Relaxed structures: Pb6SeTe5

In Pb6SeTe5, one Te atom in 10 (site 3 of 3) was replaced by P, Cl or Sb. All runs used one cell of 24 atoms, in which the atoms and the lattice relaxed.

P substituting for Te (site 3 of 3) in Pb6SeTe5 (Pmmm), 1 in 10, relaxed in r2SCAN:
24
Lattice="4.5007 6.4311 0 4.5007 -6.4311 0 -4.5007 0 -13.782" pbc="T T T"
Te 2.25 -3.216 -11.577
Pb -2.25 0.025 -11.515
Pb 2.25 -0.025 -11.515
Te 2.25 3.216 -11.484
Te 0 0 -9.242
Te 4.501 0 -9.242
Pb 0.006 -3.216 -8.916
Pb -0.006 3.216 -8.916
Se 2.25 3.216 -6.97
Se 2.25 -3.216 -6.909
Pb 2.25 0.097 -6.901
Pb 2.25 6.334 -6.901
Te 0 0 -4.659
Te 4.501 0 -4.659
Pb 4.291 -3.216 -4.377
Pb 4.71 3.216 -4.377
P 2.25 -3.216 -2.375
Te 2.25 3.216 -2.384
Pb 2.25 -0.263 -2.323
Pb 6.751 0.263 -2.323
Pb 4.429 -3.216 -0.06
Te 0 0 -0.068
Te 4.501 0 -0.068
Pb 4.573 3.216 -0.06

P substituting for Te (site 3 of 3) in Pb6SeTe5 (Pmmm), 1 in 10, relaxed in PBEsol:
24
Lattice="4.4662 6.3317 0 4.4662 -6.3317 0 -4.4662 0 -13.4616" pbc="T T T"
Te 2.233 -3.166 -11.248
Pb -2.233 0.033 -11.226
Pb 2.233 -0.033 -11.226
Te 2.233 3.166 -11.172
Te 0 0 -8.982
Te 4.466 0 -8.982
Pb 0.009 -3.166 -8.788
Pb -0.009 3.166 -8.788
Se 2.233 -3.166 -6.714
Pb 2.233 0.102 -6.725
Se 2.233 3.166 -6.708
Pb 2.233 6.23 -6.725
Te 0 0 -4.504
Te 4.466 0 -4.504
Pb 4.277 -3.166 -4.403
Pb 4.655 3.166 -4.403
P 2.233 -3.166 -2.305
Pb 2.233 -0.234 -2.254
Pb 6.699 0.234 -2.254
Te 2.233 3.166 -2.318
Pb 4.339 -3.166 -0.176
Pb 4.593 3.166 -0.176
Te 0 0 -0.018
Te 4.466 0 -0.018

Cl substituting for Te (site 3 of 3) in Pb6SeTe5 (Pmmm), 1 in 10, relaxed in r2SCAN:
24
Lattice="4.5951 6.4666 0 4.5951 -6.4666 0 -4.5951 0 -13.6564" pbc="T T T"
Pb 0.01 -3.233 -13.597
Pb -0.01 3.233 -13.597
Te 2.298 -3.233 -11.412
Pb -2.298 -0.019 -11.371
Pb 2.298 0.019 -11.371
Te 2.298 3.233 -11.311
Te 0 0 -9.112
Te 4.595 0 -9.112
Pb -0.003 -3.233 -8.88
Pb 0.003 3.233 -8.88
Pb 2.298 -6.443 -6.827
Se 2.298 -3.233 -6.838
Pb 2.298 -0.023 -6.827
Se 2.298 3.233 -6.772
Pb 4.621 -3.233 -4.748
Pb 4.57 3.233 -4.748
Te 0 0 -4.567
Te 4.595 0 -4.567
Cl 2.298 -3.233 -2.367
Pb 2.298 0.014 -2.29
Pb 6.893 -0.014 -2.29
Te 2.298 3.233 -2.349
Te 0 0 -0.022
Te 4.595 0 -0.022

Cl substituting for Te (site 3 of 3) in Pb6SeTe5 (Pmmm), 1 in 10, relaxed in PBEsol:
24
Lattice="4.5334 6.3745 0 4.5334 -6.3745 0 -4.5334 0 -13.4535" pbc="T T T"
Pb 0.001 -3.187 -13.42
Pb -0.001 3.187 -13.42
Te 2.267 -3.187 -11.227
Pb -2.267 -0.014 -11.206
Pb 2.267 0.014 -11.206
Te 2.267 3.187 -11.13
Te 0 0 -8.977
Te 4.533 0 -8.977
Pb -0.002 -3.187 -8.769
Pb 0.002 3.187 -8.769
Pb 2.267 -6.36 -6.729
Se 2.267 -3.187 -6.728
Pb 2.267 -0.014 -6.729
Se 2.267 3.187 -6.668
Pb 4.546 -3.187 -4.675
Pb 4.521 3.187 -4.675
Te 0 0 -4.491
Te 4.533 0 -4.491
Cl 2.267 -3.187 -2.312
Pb 2.267 -0.004 -2.256
Pb 6.8 0.004 -2.256
Te 2.267 3.187 -2.304
Te 0 0 -0.012
Te 4.533 0 -0.012

Sb substituting for Te (site 3 of 3) in Pb6SeTe5 (Pmmm), 1 in 10, relaxed in r2SCAN:
24
Lattice="4.547 6.4599 0 4.547 -6.4599 0 -4.547 0 -13.7498" pbc="T T T"
Te 0 0 -13.725
Te 4.547 0 -13.725
Te 2.274 -3.23 -11.368
Pb -2.274 0.016 -11.44
Pb 2.274 -0.016 -11.44
Te 2.274 3.23 -11.373
Pb 0.003 -3.23 -9.06
Te 0 0 -9.13
Te 4.547 0 -9.13
Pb -0.003 3.23 -9.06
Se 2.274 -3.23 -6.853
Pb 2.274 0.055 -6.858
Se 2.274 3.23 -6.868
Pb 2.274 6.405 -6.858
Pb 4.475 -3.23 -4.726
Pb 4.619 3.23 -4.726
Te 0 0 -4.573
Te 4.547 0 -4.573
Sb 2.274 -3.23 -2.362
Pb 2.274 -0.057 -2.28
Pb 6.821 0.057 -2.28
Te 2.274 3.23 -2.341
Pb 4.488 -3.23 -0.126
Pb 4.606 3.23 -0.126

Sb substituting for Te (site 3 of 3) in Pb6SeTe5 (Pmmm), 1 in 10, relaxed in PBEsol:
24
Lattice="4.496 6.3651 0 4.496 -6.3651 0 -4.496 0 -13.5437" pbc="T T T"
Te 0 0 -13.535
Te 4.496 0 -13.535
Pb -2.248 0.013 -11.277
Pb 2.248 -0.013 -11.277
Te 2.248 -3.183 -11.222
Te 2.248 3.183 -11.216
Te 0 0 -9.016
Te 4.496 0 -9.016
Pb 0.002 -3.183 -8.886
Pb -0.002 3.183 -8.886
Se 2.248 -3.183 -6.775
Pb 2.248 0.033 -6.764
Se 2.248 3.183 -6.776
Pb 2.248 6.332 -6.764
Pb 4.437 -3.183 -4.622
Pb 4.556 3.183 -4.622
Te 0 0 -4.517
Te 4.496 0 -4.517
Sb 2.248 -3.183 -2.328
Pb 2.248 -0.045 -2.253
Pb 6.744 0.045 -2.253
Te 2.248 3.183 -2.324
Pb 4.442 -3.183 -0.073
Pb 4.55 3.183 -0.073
